Relaxed structures: TaNbAsP

Films of TaNbAsP with (010) faces were cut to different thicknesses. Each has the bulk's composition, and bare surfaces. Indices refer to the conventional cell of the ordered crystal (Imm2). The in-plane lattice was held at the bulk's, and all atoms relaxed.

The (010) surface of TaNbAsP (Imm2), 5.2 Å film, relaxed in PBE (GPAW):
12
Lattice="11.5811 0 0 0 3.3743 0 0 0 16.4347" pbc="T T F"
As 4.692 1.687 6.421
P 1.883 0 6.516
Nb 0.107 1.687 6.479
Ta 8.828 0 6.89
Nb 5.645 0 8.217
As 10.938 0 8.217
Ta 2.813 1.687 8.217
P 7.539 1.687 8.217
Ta 8.828 0 9.545
P 1.883 0 9.919
Nb 0.107 1.687 9.956
As 4.692 1.687 10.014
